Crystal record: In2Ga2PAs2Sb (Pmm2)

This crystal was built from In4PAs2Sb (Pmm2; itself made from In2PAs by substitution) by replacing 50% of the In by Ga in an ordered pattern.

VASP relaxed the cell in PBEsol, with PBE PAW potentials (P, Ga_d, As, In_d, Sb), a 450 eV cutoff, Gaussian smearing of 0.02 eV. That geometry also served for r2SCAN (VASP). A copy was also relaxed with the machine-learned potential MACE-MPA-0 and LDA (GPAW).

Computing times, on virtual CPUs of a shared server
Method | k-points | One run
PBEsol (VASP) | 6×3×4 | not given
LDA (GPAW) | 6×3×4 | 2 min on 2 CPUs
r2SCAN (VASP) | 6×3×4 | not given
HSE06 (VASP) | 3×2×2 | not given
MACE-MPA-0 | n/a | under 1 s on 1 CPU
One run is the wall time to compute the 8-atom cell from scratch, at fixed geometry with those k-points, plus any analysis of its bands, orbitals and charges, which differs between methods.

The formation energy's elemental references include orthorhombic P.

The crystal is orthorhombic (Pmm2). Its primitive cell in POSCAR format:
In2Ga2PAs2Sb
1.0
4.1881 0 0
0 8.3928 0
0 0 5.939
P As In Ga Sb
1 2 2 2 1
Direct
0 0 0.521
0.5 0.2398 0.9802
0.5 0.7602 0.9802
0 0.2309 0.2459
0 0.7691 0.2459
0.5 0 0.7316
0.5 0.5 0.7785
0 0.5 0.5167

In has 2 As at 2.62, 1 P at 2.53 and 1 Sb at 2.77 Å.

Property | PBEsol | MACE-MPA-0 | r2SCAN | LDA
Band gap (eV) | 0.00 | n/a | 0.20 | 0.00
Formation energy (eV/atom) | −0.181 | −0.233 | n/a | −0.197
Volume per atom (Å³) | 26.09 | 27.29 | n/a | 25.36
Bulk modulus (GPa) | 59 | 54 | n/a | n/a

It has no band gap in PBEsol. The tight-binding model GFN1-xTB has no result, as it failed a test of convergence.

At 0 K, PBEsol finds no imaginary vibration at the zone centre. Its PBEsol energy of mixing from In4PAs2Sb and Ga4PAs2Sb in the Pmm2 structure is +23 meV/atom.